Computed properties of K2HgPbO4 (P2/m)

This crystal was built from K2CdPbO4 (P2/m) by replacing Cd by Hg.

Method
We optimised the atoms and lattice with plane-wave HSE06 in our DFT code, keeping the symmetry. We then ran G0W0@r2SCAN (VASP) on the result. For comparison we relaxed it with r2SCAN (our DFT code).

Computing times, on virtual CPUs of a shared AMD EPYC server
Method | k-points | One run
HSE06 (our DFT code) | 4×7×4 | 57 s on 2 CPUs
r2SCAN (our DFT code) | 4×7×4 | 45 s on 1 CPU
mBJ (VASP) | 4×7×4 | not given
HISS+SOC (our DFT code) | 3×5×3 | 2.9 min on 2 CPUs
G0W0@r2SCAN (VASP) | 3×4×2 | not given
evGW@r2SCAN (VASP) | 2×4×2 | not given
One run is the wall time to compute the 8-atom cell from scratch, at fixed geometry with those k-points, plus any analysis of its bands, orbitals and charges, which differs between methods. Semilocal runs correct the energies, forces and stresses of HISS+SOC (our DFT code) for a coarse k-mesh, and a single run's time leaves them out.

A machine-learned potential finds that this structure, once disturbed, distorts and gains at least 14 meV per atom. The G0W0@r2SCAN gap is rough, as its basis and k-mesh aren't fully converged. Spin-orbit coupling is left out of the properties listed below, though the crystal holds Hg and Pb.

Structure
The crystal is monoclinic (P2/m). Its primitive cell in POSCAR format:
K2HgPbO4
1.0
6.1089 0 -0.0792
0 3.4072 0
-2.1111 0 6.1214
O K Hg Pb
4 2 1 1
Direct
0.2065 0 0.7006
0.7935 0 0.2994
0.2395 0.5 0.3194
0.7605 0.5 0.6806
0 0 0
0.5 0.5 0
0.5 0 0.5
0 0.5 0.5

Properties
Property | Method and value
Band gap (eV) | HSE06 gives 1.37, G0W0@r2SCAN gives 1.22, r2SCAN gives 0.51
Formation energy (eV/atom) | HSE06 gives −0.928, r2SCAN gives −1.134
Volume per atom (Å³) | HSE06 gives 15.86, r2SCAN gives 15.90
Harmonic-mean electron mass (m_e) | r2SCAN gives 0.353

In HSE06 the gap is indirect. evGW@r2SCAN tends to overestimate gaps. The self-consistent evGW@r2SCAN in the program VASP gives a band gap of 1.53 eV. The hybrid HISS+SOC in our DFT code disagrees on the band gap, giving 2.09 eV. mBJ in the program VASP disagrees on the harmonic-mean electron mass, giving 0.509 m_e.

Stability
At 0 K, HSE06 finds no imaginary vibration at the zone centre, though PBEsol in our DFT code finds it unstable against strain.